Relaxed structures: HfTiS2Se2

In HfTiS2Se2, one Ti atom in 4 was replaced by Al, In or Sb. All runs used one cell of 24 atoms, in which the atoms and the lattice relaxed.

Al substituting for Ti in HfTiS2Se2 (P2/m), 1 in 4, relaxed in r2SCAN+D3(BJ) (VASP):
{"group": "C2/m", "cell": {"a": 11.838, "b": 14.317, "c": 8.496, "beta": 133.15}, "sites": [["Al", "2d", 0, 0.5, 0.5], ["Hf", "8j", 0.249, 0.3753, 0.9968], ["S", "8j", 0.0326, 0.3748, 0.3384], ["S", "8j", 0.0338, 0.1248, 0.3384], ["Se", "4i", 0.2053, 0.5, 0.1803], ["Se", "4i", 0.2057, 0, 0.1813], ["Se", "8j", 0.2051, 0.2505, 0.1805], ["Ti", "2c", 0, 0, 0.5], ["Ti", "4h", 0, 0.2504, 0.5]]}

Al substituting for Ti in HfTiS2Se2 (P2/m), 1 in 4, relaxed in rev-vdW-DF2 (VASP):
{"group": "C2/m", "cell": {"a": 11.81, "b": 14.276, "c": 8.48, "beta": 133.18}, "sites": [["Al", "2c", 0, 0, 0.5], ["Hf", "8j", 0.2488, 0.1249, 0.9969], ["S", "8j", 0.0347, 0.1258, 0.3386], ["S", "8j", 0.0361, 0.3753, 0.3391], ["Se", "4i", 0.202, 0.5, 0.1801], ["Se", "4i", 0.2028, 0, 0.1808], ["Se", "8j", 0.2027, 0.2495, 0.1811], ["Ti", "2d", 0, 0.5, 0.5], ["Ti", "4h", 0, 0.2506, 0.5]]}

In substituting for Ti in HfTiS2Se2 (P2/m), 1 in 4, relaxed in r2SCAN+D3(BJ) (VASP):
{"group": "C2/m", "cell": {"a": 11.86, "b": 14.542, "c": 8.539, "beta": 133.05}, "sites": [["Hf", "8j", 0.2473, 0.3744, 0.9977], ["In", "2d", 0, 0.5, 0.5], ["S", "8j", 0.0323, 0.1234, 0.339], ["S", "8j", 0.0331, 0.3636, 0.3278], ["Se", "4i", 0.1937, 0, 0.1625], ["Se", "4i", 0.2047, 0.5, 0.1782], ["Se", "8j", 0.2068, 0.2491, 0.1809], ["Ti", "2c", 0, 0, 0.5], ["Ti", "4h", 0, 0.2478, 0.5]]}

In substituting for Ti in HfTiS2Se2 (P2/m), 1 in 4, relaxed in rev-vdW-DF2 (VASP):
{"group": "C2/m", "cell": {"a": 11.829, "b": 14.508, "c": 8.52, "beta": 133.13}, "sites": [["Hf", "8j", 0.2468, 0.1257, 0.9974], ["In", "2c", 0, 0, 0.5], ["S", "8j", 0.0347, 0.3769, 0.3399], ["S", "8j", 0.0357, 0.1375, 0.3278], ["Se", "4i", 0.1893, 0.5, 0.1608], ["Se", "4i", 0.2019, 0, 0.1779], ["Se", "8j", 0.2043, 0.251, 0.1814], ["Ti", "2d", 0, 0.5, 0.5], ["Ti", "4h", 0, 0.2533, 0.5]]}

Sb substituting for Ti in HfTiS2Se2 (P2/m), 1 in 4, relaxed in r2SCAN+D3(BJ) (VASP):
{"group": "C2/m", "cell": {"a": 11.912, "b": 14.535, "c": 8.627, "beta": 133.37}, "sites": [["Hf", "8j", 0.2463, 0.3733, 0.9921], ["S", "8j", 0.0305, 0.1334, 0.3299], ["S", "8j", 0.0357, 0.3765, 0.3431], ["Sb", "2c", 0, 0, 0.5], ["Se", "4i", 0.191, 0.5, 0.1575], ["Se", "4i", 0.2056, 0, 0.1766], ["Se", "8j", 0.2058, 0.2506, 0.1782], ["Ti", "2d", 0, 0.5, 0.5], ["Ti", "4h", 0, 0.253, 0.5]]}

Sb substituting for Ti in HfTiS2Se2 (P2/m), 1 in 4, relaxed in rev-vdW-DF2 (VASP):
{"group": "C2/m", "cell": {"a": 11.757, "b": 14.557, "c": 8.56, "beta": 132.9}, "sites": [["Hf", "8j", 0.2465, 0.3734, 0.9934], ["S", "8j", 0.0317, 0.1369, 0.3254], ["S", "8j", 0.0386, 0.3769, 0.3444], ["Sb", "2c", 0, 0, 0.5], ["Se", "4i", 0.1814, 0.5, 0.1501], ["Se", "4i", 0.2021, 0, 0.1768], ["Se", "8j", 0.2033, 0.2509, 0.1803], ["Ti", "2d", 0, 0.5, 0.5], ["Ti", "4h", 0, 0.2529, 0.5]]}
